Relaxed structures: In3P2As

In In3P2As, every In atom was replaced by Al or Ga. Each began in the structure of In3P2As, and the atoms and the lattice relaxed within its symmetry.

Al3P2As (P3m1), relaxed in r2SCAN (GPAW):
{"group": "P3m1", "cell": {"a": 3.923, "c": 9.611}, "sites": [["Al", "1a", 0, 0, 0.6729], ["Al", "1b", "1/3", "2/3", 0], ["Al", "1c", "2/3", "1/3", 0.327], ["As", "1a", 0, 0, 0.4174], ["P", "1b", "1/3", "2/3", 0.7527], ["P", "1c", "2/3", "1/3", 0.08]]}

Ga3P2As (P3m1), relaxed in PBE (GPAW):
{"group": "P3m1", "cell": {"a": 3.972, "c": 9.73}, "sites": [["As", "1a", 0, 0, 0.4171], ["Ga", "1a", 0, 0, 0.673], ["Ga", "1b", "1/3", "2/3", 0.0001], ["Ga", "1c", "2/3", "1/3", 0.3268], ["P", "1b", "1/3", "2/3", 0.7529], ["P", "1c", "2/3", "1/3", 0.0801]]}

Ga3P2As (P3m1), relaxed in r2SCAN (GPAW):
{"group": "P3m1", "cell": {"a": 3.921, "c": 9.604}, "sites": [["As", "1a", 0, 0, 0.417], ["Ga", "1a", 0, 0, 0.6725], ["Ga", "1b", "1/3", "2/3", 0.0001], ["Ga", "1c", "2/3", "1/3", 0.3273], ["P", "1b", "1/3", "2/3", 0.7527], ["P", "1c", "2/3", "1/3", 0.0804]]}

Ga3P2As (P3m1), held on the lattice of In3P2As, relaxed in PBEsol (VASP):
{"group": "P3m1", "cell": {"a": 4.206, "c": 10.305}, "sites": [["As", "1a", 0, 0, 0.4153], ["Ga", "1a", 0, 0, 0.6735], ["Ga", "1b", "1/3", "2/3", 0.9999], ["Ga", "1c", "2/3", "1/3", 0.3263], ["P", "1b", "1/3", "2/3", 0.7542], ["P", "1c", "2/3", "1/3", 0.0809]]}

Ga3P2As (P3m1), held on the lattice of In3P2As, relaxed in r2SCAN (GPAW):
{"group": "P3m1", "cell": {"a": 4.217, "c": 10.334}, "sites": [["As", "1a", 0, 0, 0.4155], ["Ga", "1a", 0, 0, 0.6728], ["Ga", "1b", "1/3", "2/3", 0.9999], ["Ga", "1c", "2/3", "1/3", 0.327], ["P", "1b", "1/3", "2/3", 0.7538], ["P", "1c", "2/3", "1/3", 0.0811]]}
